Relaxed structures: Ga3Al3As5Sb

Biaxial strain was applied to Ga3Al3As5Sb in the (001) plane. Positive strain is tensile. Indices refer to the conventional cell of the ordered crystal (Cm). The atoms and the rest of the lattice relaxed, so that the only stress is the imposed one.

Ga3Al3As5Sb (Cm), relaxed in PBE (GPAW):
{"group": "Cm", "cell": {"a": 21.407, "b": 4.128, "c": 7.136, "beta": 109.45}, "sites": [["Al", "2a", 0.0004, 0, 0.998], ["Al", "2a", 0.1678, 0.5, 0.0013], ["Al", "2a", 0.3289, 0.5, 0.511], ["As", "2a", 0.0426, 0, 0.3716], ["As", "2a", 0.0437, 0.5, 0.881], ["As", "2a", 0.2066, 0.5, 0.3739], ["As", "2a", 0.2067, 0, 0.8715], ["As", "2a", 0.3757, 0.5, 0.8754], ["Ga", "2a", 0.0059, 0.5, 0.5071], ["Ga", "2a", 0.1656, 0, 0.497], ["Ga", "2a", 0.3311, 0, 0.986], ["Sb", "2a", 0.3751, 0, 0.3762]]}

Ga3Al3As5Sb (Cm), relaxed in PBE+D3(BJ) (CP2K):
{"group": "Cm", "cell": {"a": 21.184, "b": 4.084, "c": 7.062, "beta": 109.41}, "sites": [["Al", "2a", 0.1712, 0, 0.4901], ["Al", "2a", 0.3323, 0, 0.9978], ["Al", "2a", 0.4996, 0.5, 0.0013], ["As", "2a", 0.1243, 0, 0.1255], ["As", "2a", 0.2933, 0.5, 0.1276], ["As", "2a", 0.2935, 0, 0.6251], ["As", "2a", 0.4564, 0, 0.119], ["As", "2a", 0.4571, 0.5, 0.6273], ["Ga", "2a", 0.1693, 0.5, 0.017], ["Ga", "2a", 0.334, 0.5, 0.5007], ["Ga", "2a", 0.494, 0, 0.4926], ["Sb", "2a", 0.125, 0.5, 0.6259]]}

Ga3Al3As5Sb (Cm), -1% biaxial strain in the (001) plane, relaxed in r2SCAN (VASP):
{"group": "Cm", "cell": {"a": 20.929, "b": 4.031, "c": 7.068, "beta": 109.19}, "sites": [["Al", "2a", 0.1714, 0, 0.487], ["Al", "2a", 0.332, 0, 0.9985], ["Al", "2a", 0.4995, 0.5, 0.9999], ["As", "2a", 0.1245, 0, 0.1247], ["As", "2a", 0.2932, 0.5, 0.1309], ["As", "2a", 0.294, 0, 0.627], ["As", "2a", 0.4565, 0, 0.1206], ["As", "2a", 0.4572, 0.5, 0.627], ["Ga", "2a", 0.169, 0.5, 0.0145], ["Ga", "2a", 0.3344, 0.5, 0.5022], ["Ga", "2a", 0.4936, 0, 0.491], ["Sb", "2a", 0.1248, 0.5, 0.6264]]}

Ga3Al3As5Sb (Cm), -1% biaxial strain in the (001) plane, relaxed in PBE (GPAW):
{"group": "Cm", "cell": {"a": 21.19, "b": 4.087, "c": 7.159, "beta": 109.17}, "sites": [["Al", "2a", 0.171, 0, 0.4875], ["Al", "2a", 0.332, 0, 0.9979], ["Al", "2a", 0.4994, 0.5, 0.0006], ["As", "2a", 0.1243, 0, 0.1253], ["As", "2a", 0.2934, 0, 0.6273], ["As", "2a", 0.2935, 0.5, 0.13], ["As", "2a", 0.4564, 0, 0.1197], ["As", "2a", 0.4576, 0.5, 0.6289], ["Ga", "2a", 0.1689, 0.5, 0.0133], ["Ga", "2a", 0.3343, 0.5, 0.5025], ["Ga", "2a", 0.494, 0, 0.4916], ["Sb", "2a", 0.1251, 0.5, 0.6254]]}

Ga3Al3As5Sb (Cm), -1% biaxial strain in the (001) plane, relaxed in PBE+D3(BJ) (CP2K):
{"group": "Cm", "cell": {"a": 20.983, "b": 4.041, "c": 7.086, "beta": 109.17}, "sites": [["Al", "2a", 0.171, 0, 0.488], ["Al", "2a", 0.3321, 0, 0.9971], ["Al", "2a", 0.4993, 0.5, 0.9998], ["As", "2a", 0.1242, 0, 0.1258], ["As", "2a", 0.2935, 0, 0.6265], ["As", "2a", 0.2936, 0.5, 0.1294], ["As", "2a", 0.4565, 0, 0.12], ["As", "2a", 0.4573, 0.5, 0.628], ["Ga", "2a", 0.1693, 0.5, 0.016], ["Ga", "2a", 0.3339, 0.5, 0.5006], ["Ga", "2a", 0.4941, 0, 0.4916], ["Sb", "2a", 0.1253, 0.5, 0.6272]]}

Ga3Al3As5Sb (Cm), +1% biaxial strain in the (001) plane, relaxed in r2SCAN (VASP):
{"group": "Cm", "cell": {"a": 21.234, "b": 4.113, "c": 7.026, "beta": 108.81}, "sites": [["Al", "2a", 0.1717, 0, 0.8531], ["Al", "2a", 0.3324, 0, 0.6649], ["Al", "2a", 0.4999, 0.5, 0.997], ["As", "2a", 0.1246, 0, 0.1257], ["As", "2a", 0.2928, 0.5, 0.4576], ["As", "2a", 0.2938, 0, 0.963], ["As", "2a", 0.4563, 0, 0.7936], ["As", "2a", 0.4569, 0.5, 0.2875], ["Ga", "2a", 0.1691, 0.5, 0.3222], ["Ga", "2a", 0.3345, 0.5, 0.1661], ["Ga", "2a", 0.4937, 0, 0.4939], ["Sb", "2a", 0.1244, 0.5, 0.6254]]}

Ga3Al3As5Sb (Cm), +1% biaxial strain in the (001) plane, relaxed in PBE (GPAW):
{"group": "Cm", "cell": {"a": 21.501, "b": 4.17, "c": 7.114, "beta": 108.82}, "sites": [["Al", "2a", 0.1713, 0, 0.8522], ["Al", "2a", 0.3324, 0, 0.6653], ["Al", "2a", 0.4998, 0.5, 0.9962], ["As", "2a", 0.1244, 0, 0.1248], ["As", "2a", 0.2931, 0.5, 0.459], ["As", "2a", 0.2933, 0, 0.9616], ["As", "2a", 0.4562, 0, 0.7942], ["As", "2a", 0.4573, 0.5, 0.2867], ["Ga", "2a", 0.1689, 0.5, 0.3232], ["Ga", "2a", 0.3345, 0.5, 0.1655], ["Ga", "2a", 0.4942, 0, 0.4943], ["Sb", "2a", 0.1247, 0.5, 0.6271]]}

Ga3Al3As5Sb (Cm), +2% biaxial strain in the (001) plane, relaxed in r2SCAN (VASP):
{"group": "Cm", "cell": {"a": 21.326, "b": 4.154, "c": 7.007, "beta": 108.15}, "sites": [["Al", "2a", 0.1718, 0, 0.8527], ["Al", "2a", 0.3324, 0, 0.6643], ["Al", "2a", 0.5, 0.5, 0.9956], ["As", "2a", 0.1246, 0, 0.127], ["As", "2a", 0.2927, 0.5, 0.4582], ["As", "2a", 0.2937, 0, 0.9637], ["As", "2a", 0.4562, 0, 0.7936], ["As", "2a", 0.4568, 0.5, 0.2873], ["Ga", "2a", 0.1691, 0.5, 0.3225], ["Ga", "2a", 0.3347, 0.5, 0.1654], ["Ga", "2a", 0.4938, 0, 0.4925], ["Sb", "2a", 0.1242, 0.5, 0.6273]]}

Ga3Al3As5Sb (Cm), +2% biaxial strain in the (001) plane, relaxed in PBE (GPAW):
{"group": "Cm", "cell": {"a": 21.594, "b": 4.211, "c": 7.094, "beta": 108.16}, "sites": [["Al", "2a", 0.1714, 0, 0.8511], ["Al", "2a", 0.3325, 0, 0.6648], ["Al", "2a", 0.4999, 0.5, 0.9954], ["As", "2a", 0.1244, 0, 0.1255], ["As", "2a", 0.293, 0.5, 0.4598], ["As", "2a", 0.2932, 0, 0.9624], ["As", "2a", 0.4561, 0, 0.7947], ["As", "2a", 0.4571, 0.5, 0.2869], ["Ga", "2a", 0.1689, 0.5, 0.3226], ["Ga", "2a", 0.3346, 0.5, 0.1651], ["Ga", "2a", 0.4943, 0, 0.4934], ["Sb", "2a", 0.1246, 0.5, 0.6283]]}

Ga3Al3As5Sb (Cm), +2% biaxial strain in the (001) plane, relaxed in PBE+D3(BJ) (CP2K):
{"group": "Cm", "cell": {"a": 21.379, "b": 4.163, "c": 7.022, "beta": 108.14}, "sites": [["Al", "2a", 0.1717, 0, 0.8525], ["Al", "2a", 0.3323, 0, 0.6642], ["Al", "2a", 0.5, 0.5, 0.9944], ["As", "2a", 0.1242, 0, 0.1265], ["As", "2a", 0.2928, 0.5, 0.4591], ["As", "2a", 0.2935, 0, 0.963], ["As", "2a", 0.4559, 0, 0.794], ["As", "2a", 0.4573, 0.5, 0.2865], ["Ga", "2a", 0.1689, 0.5, 0.323], ["Ga", "2a", 0.335, 0.5, 0.1651], ["Ga", "2a", 0.494, 0, 0.4925], ["Sb", "2a", 0.1245, 0.5, 0.6293]]}

Ga3Al3As5Sb (Cm), +2% biaxial strain in the (001) plane, other dimensions held, relaxed in r2SCAN (VASP):
{"group": "Cm", "cell": {"a": 21.401, "b": 4.154, "c": 7.062, "beta": 108.57}, "sites": [["Al", "2a", 0.1716, 0, 0.8526], ["Al", "2a", 0.3324, 0, 0.6648], ["Al", "2a", 0.4999, 0.5, 0.9966], ["As", "2a", 0.1247, 0, 0.1258], ["As", "2a", 0.2928, 0.5, 0.4578], ["As", "2a", 0.2937, 0, 0.9631], ["As", "2a", 0.4563, 0, 0.7936], ["As", "2a", 0.4568, 0.5, 0.2875], ["Ga", "2a", 0.1691, 0.5, 0.3223], ["Ga", "2a", 0.3346, 0.5, 0.1661], ["Ga", "2a", 0.4938, 0, 0.4938], ["Sb", "2a", 0.1244, 0.5, 0.626]]}

Ga3Al3As5Sb (Cm), +2% biaxial strain in the (001) plane, other dimensions held, relaxed in PBE (GPAW):
{"group": "Cm", "cell": {"a": 21.668, "b": 4.211, "c": 7.152, "beta": 108.58}, "sites": [["Al", "2a", 0.1713, 0, 0.8515], ["Al", "2a", 0.3325, 0, 0.6653], ["Al", "2a", 0.4998, 0.5, 0.9961], ["As", "2a", 0.1245, 0, 0.1248], ["As", "2a", 0.2931, 0.5, 0.4593], ["As", "2a", 0.2932, 0, 0.9617], ["As", "2a", 0.4562, 0, 0.7942], ["As", "2a", 0.4572, 0.5, 0.2868], ["Ga", "2a", 0.1689, 0.5, 0.3231], ["Ga", "2a", 0.3345, 0.5, 0.1654], ["Ga", "2a", 0.4943, 0, 0.494], ["Sb", "2a", 0.1248, 0.5, 0.6277]]}

Ga3Al3As5Sb (Cm), +2% biaxial strain in the (001) plane, other dimensions held, relaxed in PBE+D3(BJ) (CP2K):
{"group": "Cm", "cell": {"a": 21.467, "b": 4.163, "c": 7.082, "beta": 108.61}, "sites": [["Al", "2a", 0.1715, 0, 0.8505], ["Al", "2a", 0.3324, 0, 0.6655], ["Al", "2a", 0.4999, 0.5, 0.9967], ["As", "2a", 0.1245, 0, 0.1237], ["As", "2a", 0.293, 0.5, 0.4595], ["As", "2a", 0.2934, 0, 0.9625], ["As", "2a", 0.4561, 0, 0.7949], ["As", "2a", 0.457, 0.5, 0.2874], ["Ga", "2a", 0.1691, 0.5, 0.3213], ["Ga", "2a", 0.3344, 0.5, 0.1666], ["Ga", "2a", 0.494, 0, 0.4951], ["Sb", "2a", 0.1247, 0.5, 0.6261]]}
